Relaxed structures: Fe3B7O13Cl

One point defect at a time was put into Fe3B7O13Cl: B vacancy (site 2 of 3); B vacancy (site 3 of 3). The perfect cell has 48 atoms. Its lattice was held, and the atoms relaxed.

Fe3B7O13Cl (R3c), spin-polarized, relaxed in r2SCAN:
{"group": "R3c", "cell": {"a": 8.624, "c": 20.998}, "sites": [["B", "6a", 0, 0, 0.1036], ["B", "18b", 0.0056, 0.5009, 0.7492], ["B", "18b", 0.0994, 0.2025, 0.9707], ["Cl", "6a", 0, 0, 0.2693], ["Fe", "18b", 0.0398, 0.5196, 0.4933], ["O", "6a", 0, 0, 0.4861], ["O", "18b", 0.0239, 0.2255, 0.4116], ["O", "18b", 0.0309, 0.4443, 0.1878], ["O", "18b", 0.0753, 0.378, 0.629], ["O", "18b", 0.1592, 0.0003, 0.1059]]}

Fe3B7O13Cl (R3c), spin-polarized, relaxed in PBEsol:
{"group": "R3c", "cell": {"a": 8.556, "c": 20.945}, "sites": [["B", "6a", 0, 0, 0.1036], ["B", "18b", 0.0057, 0.502, 0.2499], ["B", "18b", 0.1013, 0.203, 0.4711], ["Cl", "6a", 0, 0, 0.2667], ["Fe", "18b", 0.054, 0.5225, 0.4907], ["O", "6a", 0, 0, 0.4881], ["O", "18b", 0.0214, 0.2209, 0.4115], ["O", "18b", 0.0303, 0.4381, 0.1882], ["O", "18b", 0.069, 0.3761, 0.6303], ["O", "18b", 0.1605, 0.0001, 0.1059]]}

Fe3B7O13Cl (R3c), spin-polarized, relaxed in r2SCAN+rVV10:
{"group": "R3c", "cell": {"a": 8.602, "c": 20.912}, "sites": [["B", "6a", 0, 0, 0.1033], ["B", "18b", 0.0054, 0.5011, 0.7494], ["B", "18b", 0.0997, 0.2025, 0.9709], ["Cl", "6a", 0, 0, 0.2677], ["Fe", "18b", 0.0404, 0.5198, 0.493], ["O", "6a", 0, 0, 0.4868], ["O", "18b", 0.0237, 0.2244, 0.4115], ["O", "18b", 0.0307, 0.4429, 0.1879], ["O", "18b", 0.0751, 0.3778, 0.6296], ["O", "18b", 0.1597, 0.0007, 0.1057]]}

A neutral B vacancy (site 2 of 3) in Fe3B7O13Cl (R3c), 48-atom cell, spin-polarized, relaxed in r2SCAN:
47
Lattice="4.3118 2.4894 6.9993 -4.3118 2.4894 6.9993 0 -4.9788 6.9993" pbc="T T T"
B 0 0.051 2.316
Cl 0.002 -0.03 5.721
B 0.001 -3.489 6.392
B -2.989 1.667 6.357
B 3.025 1.725 6.387
Fe 1.91 -1.107 6.866
Fe -1.95 -0.999 6.91
Fe -0.019 2.186 6.888
O -2.669 0.623 7.227
O 0.629 -2.724 7.447
O 2.038 1.892 7.438
O -0.549 1.824 8.548
O -1.096 -1.499 8.631
O 1.854 -0.168 8.635
B -0.039 -2.531 8.728
B 2.226 1.27 8.752
O -0.769 -3.766 9.163
O 3.644 1.32 9.227
O 0.971 -2.141 9.705
O -3.052 2.616 9.674
O -2.51 0.034 9.827
B 0.02 1.561 9.802
O 1.447 1.921 9.781
B -1.366 -0.755 9.898
B 1.283 -0.748 9.871
O -0.027 0.024 10.17
O 2.299 -0.598 10.919
O -0.636 2.288 10.883
O -1.566 -1.744 10.98
O 1 3.54 12.028
O 2.489 -2.649 12.141
O -3.533 -0.86 12.144
B -2.108 -1.268 12.236
B 2.132 -1.22 12.224
B -0.003 2.464 12.163
B 0.002 0.004 12.628
O 0.683 1.193 12.639
O 0.7 -1.179 12.719
O -1.371 -0.026 12.731
O -1.93 -2.323 13.219
O 2.952 -0.52 13.203
O -0.999 2.815 13.171
Cl -0.001 0.024 16.173
Fe 1.883 -1.074 17.307
Fe 0.089 2.265 17.312
Fe -1.912 -1.124 17.361
O 0.008 -0.024 20.723

A neutral B vacancy (site 2 of 3) in Fe3B7O13Cl (R3c), 48-atom cell, spin-polarized, relaxed in PBEsol:
47
Lattice="4.2782 2.47 6.9815 -4.2782 2.47 6.9815 0 -4.94 6.9815" pbc="T T T"
B 0.008 0.044 2.293
Cl 0.022 -0.04 5.706
B -2.964 1.661 6.35
B 0.002 -3.456 6.382
B 2.998 1.711 6.374
Fe 1.86 -1.077 6.829
Fe -1.912 -1 6.881
Fe -0.024 2.144 6.866
O -2.638 0.608 7.21
O 0.643 -2.692 7.435
O 2.012 1.895 7.417
O -0.551 1.796 8.524
O -1.086 -1.48 8.613
O 1.828 -0.172 8.602
B -0.036 -2.508 8.715
B 2.208 1.267 8.724
O -0.773 -3.737 9.142
O 3.621 1.296 9.186
O -3.001 2.607 9.619
O 0.967 -2.133 9.702
O -2.505 0.043 9.808
B 0.011 1.546 9.787
O 1.437 1.922 9.764
B -1.362 -0.749 9.874
B 1.278 -0.742 9.852
O -0.027 0.026 10.165
O 2.296 -0.581 10.89
O -0.65 2.269 10.863
O -1.556 -1.744 10.953
O 0.992 3.527 11.993
O 2.484 -2.637 12.102
O -3.516 -0.854 12.116
B 0 2.439 12.137
B -2.097 -1.25 12.21
B 2.114 -1.213 12.194
B 0.003 0.004 12.576
O 0.698 1.186 12.589
O 0.688 -1.187 12.67
O -1.373 -0.006 12.693
O -1.908 -2.295 13.201
O 2.92 -0.511 13.185
O -0.993 2.777 13.159
Cl 0.009 -0.006 16.136
Fe -1.871 -1.103 17.3
Fe 1.845 -1.047 17.255
Fe 0.067 2.225 17.266
O 0.012 -0.025 20.693

A neutral B vacancy (site 2 of 3) in Fe3B7O13Cl (R3c), 48-atom cell, spin-polarized, relaxed in r2SCAN+rVV10:
47
Lattice="4.3011 2.4833 6.9706 -4.3011 2.4833 6.9706 0 -4.9665 6.9706" pbc="T T T"
B 0.006 0.047 2.288
Cl -0.005 -0.028 5.674
B -2.982 1.665 6.344
B 0.001 -3.479 6.371
B 3.016 1.722 6.364
Fe 1.9 -1.103 6.829
Fe -1.944 -0.999 6.879
Fe -0.02 2.177 6.855
O -2.665 0.619 7.211
O 0.637 -2.713 7.418
O 2.025 1.896 7.407
O -0.55 1.807 8.513
O -1.088 -1.489 8.595
O 1.841 -0.169 8.595
B -0.036 -2.523 8.696
B 2.216 1.268 8.717
O -0.768 -3.758 9.123
O 3.636 1.311 9.18
O -3.031 2.608 9.6
O 0.97 -2.138 9.679
B 1.282 -0.745 9.835
O -2.502 0.041 9.795
B 0.016 1.555 9.767
O 1.444 1.916 9.751
B -1.362 -0.751 9.861
O -0.025 0.023 10.145
O -0.642 2.284 10.843
O -1.562 -1.748 10.936
O 2.303 -0.589 10.874
O 0.996 3.537 11.983
O 2.492 -2.644 12.086
O -3.531 -0.863 12.092
B -0.002 2.46 12.12
B -2.106 -1.266 12.188
B 2.129 -1.217 12.176
B 0.001 0.003 12.568
O 0.687 1.19 12.586
O 0.697 -1.182 12.659
O -1.371 -0.022 12.673
O -0.996 2.806 13.131
O -1.926 -2.312 13.179
O 2.941 -0.517 13.161
Cl 0.003 0.025 16.081
Fe 1.879 -1.072 17.235
Fe 0.084 2.253 17.235
Fe -1.902 -1.122 17.275
O 0.007 -0.022 20.654

A neutral B vacancy (site 3 of 3) in Fe3B7O13Cl (R3c), 48-atom cell, spin-polarized, relaxed in r2SCAN:
{"group": "R3", "cell": {"a": 8.624, "c": 20.998}, "sites": [["B", "3a", 0, 0, 0.6014], ["B", "9b", 0.0039, 0.5075, 0.2488], ["B", "9b", 0.0103, 0.4912, 0.7501], ["B", "9b", 0.0936, 0.8919, 0.4708], ["B", "9b", 0.0958, 0.2012, 0.9714], ["Cl", "3a", 0, 0, 0.2685], ["Cl", "3a", 0, 0, 0.7731], ["Fe", "9b", 0.0203, 0.5125, 0.492], ["Fe", "9b", 0.0416, 0.525, 0.9938], ["O", "3a", 0, 0, 0.4904], ["O", "3a", 0, 0, 0.9835], ["O", "9b", 0.0241, 0.4453, 0.1866], ["O", "9b", 0.0295, 0.5797, 0.6885], ["O", "9b", 0.0296, 0.7977, 0.9116], ["O", "9b", 0.0314, 0.2136, 0.4104], ["O", "9b", 0.0765, 0.3752, 0.6286], ["O", "9b", 0.0781, 0.7061, 0.1311], ["O", "9b", 0.1534, 0.4702, 0.772], ["O", "9b", 0.1612, 0.1579, 0.605]]}

A neutral B vacancy (site 3 of 3) in Fe3B7O13Cl (R3c), 48-atom cell, spin-polarized, relaxed in PBEsol:
{"group": "R3", "cell": {"a": 8.556, "c": 20.945}, "sites": [["B", "3a", 0, 0, 0.6022], ["B", "9b", 0.0048, 0.5069, 0.2489], ["B", "9b", 0.0112, 0.4921, 0.7502], ["B", "9b", 0.0932, 0.8916, 0.4709], ["B", "9b", 0.0979, 0.2019, 0.9714], ["Cl", "3a", 0, 0, 0.2701], ["Cl", "3a", 0, 0, 0.7737], ["Fe", "9b", 0.0247, 0.5144, 0.4911], ["Fe", "9b", 0.048, 0.5291, 0.9929], ["O", "3a", 0, 0, 0.4902], ["O", "3a", 0, 0, 0.9845], ["O", "9b", 0.0255, 0.4444, 0.1868], ["O", "9b", 0.0287, 0.7982, 0.9116], ["O", "9b", 0.0291, 0.5839, 0.6887], ["O", "9b", 0.0326, 0.2142, 0.4096], ["O", "9b", 0.0716, 0.3732, 0.6292], ["O", "9b", 0.0792, 0.708, 0.1318], ["O", "9b", 0.1549, 0.4694, 0.7709], ["O", "9b", 0.163, 0.1586, 0.6056]]}

A neutral B vacancy (site 3 of 3) in Fe3B7O13Cl (R3c), 48-atom cell, spin-polarized, relaxed in r2SCAN+rVV10:
{"group": "R3", "cell": {"a": 8.602, "c": 20.912}, "sites": [["B", "3a", 0, 0, 0.6011], ["B", "9b", 0.0037, 0.5071, 0.2489], ["B", "9b", 0.0107, 0.492, 0.7502], ["B", "9b", 0.0938, 0.8921, 0.471], ["B", "9b", 0.0962, 0.2011, 0.9716], ["Cl", "3a", 0, 0, 0.2675], ["Cl", "3a", 0, 0, 0.7717], ["Fe", "9b", 0.0205, 0.5123, 0.4918], ["Fe", "9b", 0.0418, 0.5248, 0.9937], ["O", "3a", 0, 0, 0.4909], ["O", "3a", 0, 0, 0.9842], ["O", "9b", 0.0239, 0.444, 0.1867], ["O", "9b", 0.0291, 0.5811, 0.6885], ["O", "9b", 0.0295, 0.7986, 0.9115], ["O", "9b", 0.0311, 0.2129, 0.4103], ["O", "9b", 0.0761, 0.3749, 0.6292], ["O", "9b", 0.078, 0.7062, 0.1316], ["O", "9b", 0.1544, 0.471, 0.7715], ["O", "9b", 0.1618, 0.1581, 0.6049]]}
